Relaxed structures: Cu2InAlSe4

In Cu2InAlSe4, one In atom in 4 was replaced by Cd or Tl. All runs used one cell of 32 atoms, in which the atoms and the lattice relaxed.

Cu2InAlSe4 (I-42m), relaxed in r2SCAN (VASP):
{"group": "I-42m", "cell": {"a": 5.695, "c": 11.344}, "sites": [["Al", "2b", 0, 0, 0.5], ["Cu", "4d", 0, 0.5, 0.25], ["In", "2a", 0, 0, 0], ["Se", "8i", 0.2338, 0.2338, 0.3675]]}

Cd substituting for In in Cu2InAlSe4 (I-42m), 1 in 4, relaxed in r2SCAN (VASP):
{"group": "I-4m2", "cell": {"a": 8.053, "c": 22.696}, "sites": [["Al", "4e", 0, 0, 0.2485], ["Al", "4f", 0, 0.5, 0.5028], ["Cd", "2a", 0, 0, 0], ["Cu", "16j", 0.248, 0.2505, 0.6244], ["In", "2b", 0, 0, 0.5], ["In", "2c", 0, 0.5, 0.25], ["In", "2d", 0, 0.5, 0.75], ["Se", "8i", 0, 0.2321, 0.6845], ["Se", "8i", 0, 0.2355, 0.1828], ["Se", "8i", 0, 0.2667, 0.9329], ["Se", "8i", 0, 0.267, 0.4343]]}

Cd substituting for In in Cu2InAlSe4 (I-42m), 1 in 4, relaxed in PBEsol (GPAW):
{"group": "I-4m2", "cell": {"a": 8.012, "c": 22.59}, "sites": [["Al", "4e", 0, 0, 0.2486], ["Al", "4f", 0, 0.5, 0.5028], ["Cd", "2a", 0, 0, 0], ["Cu", "16j", 0.2482, 0.2505, 0.6244], ["In", "2b", 0, 0, 0.5], ["In", "2c", 0, 0.5, 0.25], ["In", "2d", 0, 0.5, 0.75], ["Se", "8i", 0, 0.2334, 0.6834], ["Se", "8i", 0, 0.2366, 0.1819], ["Se", "8i", 0, 0.2642, 0.9325], ["Se", "8i", 0, 0.266, 0.4334]]}

Tl substituting for In in Cu2InAlSe4 (I-42m), 1 in 4, relaxed in r2SCAN (VASP):
{"group": "I-4m2", "cell": {"a": 8.083, "c": 22.679}, "sites": [["Al", "4e", 0, 0, 0.2488], ["Al", "4f", 0, 0.5, 0.5007], ["Cu", "16j", 0.2482, 0.2493, 0.6252], ["In", "2b", 0, 0, 0.5], ["In", "2c", 0, 0.5, 0.25], ["In", "2d", 0, 0.5, 0.75], ["Se", "8i", 0, 0.2323, 0.6846], ["Se", "8i", 0, 0.2349, 0.1832], ["Se", "8i", 0, 0.2665, 0.4341], ["Se", "8i", 0, 0.2724, 0.9312], ["Tl", "2a", 0, 0, 0]]}

Tl substituting for In in Cu2InAlSe4 (I-42m), 1 in 4, relaxed in PBEsol (GPAW):
{"group": "I-4m2", "cell": {"a": 8.053, "c": 22.532}, "sites": [["Al", "4e", 0, 0, 0.2488], ["Al", "4f", 0, 0.5, 0.5007], ["Cu", "16j", 0.2486, 0.249, 0.6253], ["In", "2b", 0, 0, 0.5], ["In", "2c", 0, 0.5, 0.25], ["In", "2d", 0, 0.5, 0.75], ["Se", "8i", 0, 0.2335, 0.6836], ["Se", "8i", 0, 0.236, 0.1823], ["Se", "8i", 0, 0.2653, 0.4331], ["Se", "8i", 0, 0.2709, 0.9305], ["Tl", "2a", 0, 0, 0]]}
